Relaxed structures: Au

Films of Au were cut with (0001), (10-10), (11-20) or (10-11) faces. Each has the bulk's composition, and bare surfaces. The in-plane lattice was held at the bulk's, and all atoms relaxed.

Au (Fm-3m), relaxed in PBEsol:
{"group": "Fm-3m", "cell": {"a": 4.082}, "sites": [["Au", "4b", 0, 0, 0.5]]}

The (0001) surface of Au (Fm-3m), 9.8 Å film, relaxed in PBEsol:
4
Lattice="2.8844 0 0 -1.4422 2.498 0 0 0 20.3239" pbc="T T F"
Au 0 1.665 6.632
Au 0 0 8.997
Au 1.442 0.833 11.327
Au 0 1.665 13.692

The (0001) surface of Au (Fm-3m), 9.8 Å film, relaxed in r2SCAN:
4
Lattice="2.9121 0 0 -1.456 2.5219 0 0 0 20.3239" pbc="T T F"
Au 0 1.681 6.592
Au 0 0 8.987
Au 1.456 0.841 11.336
Au 0 1.681 13.732

The (10-10) surface of Au (Fm-3m), 11.1 Å film, relaxed in PBEsol:
13
Lattice="2.8844 0 0 0 7.0785 0 0 0 23.2415" pbc="T T F"
Au 1.442 6.138 6.833
Au 0 1.379 7.388
Au 1.442 3.632 8.149
Au 0 5.887 9.205
Au 1.442 1.219 9.921
Au 0 3.521 10.784
Au 1.442 5.899 11.621
Au 0 1.198 12.458
Au 1.442 3.5 13.321
Au 0 5.91 14.037
Au 1.442 1.087 15.093
Au 0 3.34 15.854
Au 1.442 5.659 16.409

The (10-10) surface of Au (Fm-3m), 11.1 Å film, relaxed in r2SCAN:
13
Lattice="2.9121 0 0 0 7.1591 0 0 0 23.2415" pbc="T T F"
Au 1.456 6.257 6.809
Au 0 1.442 7.306
Au 1.456 3.698 8.062
Au 0 5.933 9.194
Au 1.456 1.234 9.882
Au 0 3.547 10.779
Au 1.456 5.966 11.621
Au 0 1.226 12.462
Au 1.456 3.539 13.359
Au 0 5.999 14.047
Au 1.456 1.075 15.179
Au 0 3.331 15.936
Au 1.456 5.675 16.432

The (11-20) surface of Au (Fm-3m), 10.3 Å film, relaxed in PBEsol:
7
Lattice="4.0817 0.0182 0 -0.0179 2.8879 0 0 0 21.8694" pbc="T T F"
Au -0.009 1.444 6.713
Au 2.041 0.009 7.971
Au -0.009 1.444 9.516
Au 2.041 0.009 10.935
Au -0.009 1.444 12.353
Au 2.041 0.009 13.898
Au -0.009 1.444 15.156

The (11-20) surface of Au (Fm-3m), 10.3 Å film, relaxed in r2SCAN:
7
Lattice="4.1233 0.0149 0 -0.0206 2.9191 0 0 0 21.8694" pbc="T T F"
Au -0.01 1.46 6.671
Au 2.062 0.007 7.923
Au -0.01 1.46 9.505
Au 2.062 0.007 10.935
Au -0.01 1.46 12.364
Au 2.062 0.007 13.947
Au -0.01 1.46 15.198

The (10-11) surface of Au (Fm-3m), 12.1 Å film, relaxed in PBEsol:
5
Lattice="2.888 -0.0105 0 -1.4314 2.5042 0 0 0 22.6678" pbc="T T F"
Au 0.045 1.687 6.645
Au 0.036 0.021 9.004
Au 1.484 0.848 11.334
Au 0.044 1.686 13.664
Au 0.035 0.02 16.023

The (10-11) surface of Au (Fm-3m), 12.1 Å film, relaxed in r2SCAN:
5
Lattice="2.9191 -0.0086 0 -1.4451 2.5282 0 0 0 22.6678" pbc="T T F"
Au 0.048 1.704 6.592
Au 0.036 0.021 8.984
Au 1.501 0.858 11.334
Au 0.046 1.703 13.684
Au 0.035 0.02 16.076
